Relaxed structures: Sr3Cu2Ge3

Films of Sr3Cu2Ge3 were cut with (001), (010) or (110) faces. Each has the bulk's composition, and bare surfaces. Indices refer to the conventional cell of the ordered crystal (Cmcm). The in-plane lattice was held at the bulk's, and all atoms relaxed.

Sr3Cu2Ge3 (Cmcm), relaxed in PBEsol:
{"group": "Cmcm", "cell": {"a": 4.239, "b": 11.374, "c": 15.802}, "sites": [["Cu", "8f", 0, 0.3576, 0.1181], ["Ge", "4c", 0, 0.234, 0.25], ["Ge", "8f", 0, 0.0787, 0.5533], ["Sr", "4c", 0, 0.0585, 0.75], ["Sr", "8f", 0, 0.3525, 0.5959]]}

The (001) surface of Sr3Cu2Ge3 (Cmcm), 7.9 Å film, relaxed in r2SCAN:
8
Lattice="4.2631 0 0 -2.1316 5.7632 0 0 0 19.2193" pbc="T T F"
Ge 2.131 4.808 6.649
Sr 2.131 1.644 7.027
Cu 0 4.11 7.475
Ge 0 2.775 9.61
Sr 2.131 5.202 9.61
Cu 0 4.11 11.744
Sr 2.131 1.644 12.192
Ge 2.131 4.808 12.57

The (001) surface of Sr3Cu2Ge3 (Cmcm), 7.9 Å film, relaxed in PBEsol:
8
Lattice="4.2393 0 0 -2.1197 5.6861 0 0 0 19.2193" pbc="T T F"
Ge 2.12 4.767 6.668
Sr 2.12 1.624 7.07
Cu 0 4.047 7.487
Ge 0 2.718 9.61
Sr 2.12 5.115 9.61
Cu 0 4.047 11.732
Sr 2.12 1.624 12.149
Ge 2.12 4.767 12.551

The (010) surface of Sr3Cu2Ge3 (Cmcm), 11.4 Å film, relaxed in r2SCAN:
32
Lattice="16.017 0 0 0 4.2631 0 0 0 23.0047" pbc="T T F"
Sr 4.004 0 6.209
Ge 0.867 0 6.786
Ge 7.142 0 6.786
Cu 1.874 2.132 7.266
Cu 6.134 2.132 7.266
Sr 9.597 2.132 7.468
Sr 14.429 2.132 7.468
Ge 12.013 0 8.498
Ge 4.004 2.132 8.594
Sr 1.509 0 9.809
Sr 6.499 0 9.809
Cu 9.9 0 9.894
Cu 14.126 0 9.894
Ge 8.898 2.132 10.656
Ge 15.127 2.132 10.656
Sr 12.013 2.132 10.88
Sr 4.004 2.132 12.124
Ge 0.89 2.132 12.348
Ge 7.119 2.132 12.348
Cu 1.891 0 13.11
Cu 6.117 0 13.11
Sr 9.517 0 13.196
Sr 14.508 0 13.196
Ge 12.013 2.132 14.411
Ge 4.004 0 14.506
Sr 1.588 2.132 15.536
Sr 6.42 2.132 15.536
Cu 9.883 2.132 15.738
Cu 14.143 2.132 15.738
Ge 8.875 0 16.219
Ge 15.15 0 16.219
Sr 12.013 0 16.796

The (010) surface of Sr3Cu2Ge3 (Cmcm), 11.4 Å film, relaxed in PBEsol:
32
Lattice="15.7997 0 0 0 4.2393 0 0 0 23.0047" pbc="T T F"
Sr 3.95 0 6.356
Ge 0.818 0 6.909
Ge 7.082 0 6.909
Cu 1.833 2.12 7.389
Cu 6.067 2.12 7.389
Sr 9.478 2.12 7.48
Sr 14.221 2.12 7.48
Ge 11.85 0 8.479
Ge 3.95 2.12 8.702
Cu 9.732 0 9.843
Cu 13.967 0 9.843
Sr 1.531 0 9.888
Sr 6.369 0 9.888
Ge 8.746 2.12 10.616
Ge 14.954 2.12 10.616
Sr 11.85 2.12 10.826
Sr 3.95 2.12 12.178
Ge 0.846 2.12 12.389
Ge 7.054 2.12 12.389
Sr 9.431 0 13.117
Sr 14.269 0 13.117
Cu 1.832 0 13.161
Cu 6.067 0 13.161
Ge 11.85 2.12 14.303
Ge 3.95 0 14.526
Sr 1.579 2.12 15.525
Sr 6.321 2.12 15.525
Cu 9.733 2.12 15.615
Cu 13.967 2.12 15.615
Ge 8.717 0 16.096
Ge 14.982 0 16.096
Sr 11.85 0 16.649

The (110) surface of Sr3Cu2Ge3 (Cmcm), 7.9 Å film, relaxed in r2SCAN:
32
Lattice="16.017 0 0 0 6.1447 0 0 0 19.8094" pbc="T T F"
Sr 9.354 5.281 6.725
Sr 14.671 5.281 6.725
Cu 2.016 5.418 6.815
Cu 5.993 5.418 6.815
Ge 4.004 4.19 6.92
Sr 12.013 2.062 7.464
Ge 8.899 2.26 7.639
Ge 15.126 2.26 7.639
Sr 4.004 1.149 7.972
Ge 0.872 0.768 8.336
Ge 7.136 0.768 8.336
Ge 12.013 5.036 8.642
Cu 9.972 3.699 9.32
Cu 14.053 3.699 9.32
Sr 1.59 3.883 9.278
Sr 6.418 3.883 9.278
Sr 9.599 0.613 10.531
Sr 14.426 0.613 10.531
Cu 1.964 0.796 10.49
Cu 6.045 0.796 10.49
Ge 4.004 5.604 11.167
Ge 8.881 3.727 11.473
Ge 15.145 3.727 11.473
Sr 12.013 3.347 11.837
Ge 0.891 2.236 12.171
Ge 7.118 2.236 12.171
Sr 4.004 2.433 12.345
Ge 12.013 0.306 12.889
Cu 10.024 5.222 12.994
Cu 14.001 5.222 12.994
Sr 1.346 5.359 13.084
Sr 6.663 5.359 13.084

The (110) surface of Sr3Cu2Ge3 (Cmcm), 7.9 Å film, relaxed in PBEsol:
32
Lattice="15.7997 0 0 0 6.0683 0 0 0 19.8094" pbc="T T F"
Sr 9.263 5.221 6.705
Sr 14.437 5.221 6.705
Cu 1.946 5.233 6.839
Cu 5.954 5.233 6.839
Ge 3.95 4.033 6.993
Sr 11.85 2.074 7.505
Ge 8.765 2.253 7.6
Ge 14.934 2.253 7.6
Sr 3.95 1.017 8.009
Ge 0.833 0.684 8.333
Ge 7.067 0.684 8.333
Ge 11.85 5.008 8.689
Cu 9.803 3.691 9.314
Cu 13.896 3.691 9.314
Sr 1.559 3.774 9.301
Sr 6.341 3.774 9.301
Cu 1.904 0.748 10.495
Cu 5.996 0.748 10.495
Sr 9.459 0.665 10.508
Sr 14.241 0.665 10.508
Ge 3.95 5.5 11.121
Ge 8.733 3.755 11.476
Ge 14.967 3.755 11.476
Sr 11.85 3.422 11.8
Ge 0.865 2.186 12.209
Ge 7.035 2.186 12.209
Sr 3.95 2.366 12.305
Ge 11.85 0.407 12.816
Cu 9.846 5.275 12.971
Cu 13.854 5.275 12.971
Sr 1.363 5.286 13.104
Sr 6.537 5.286 13.104
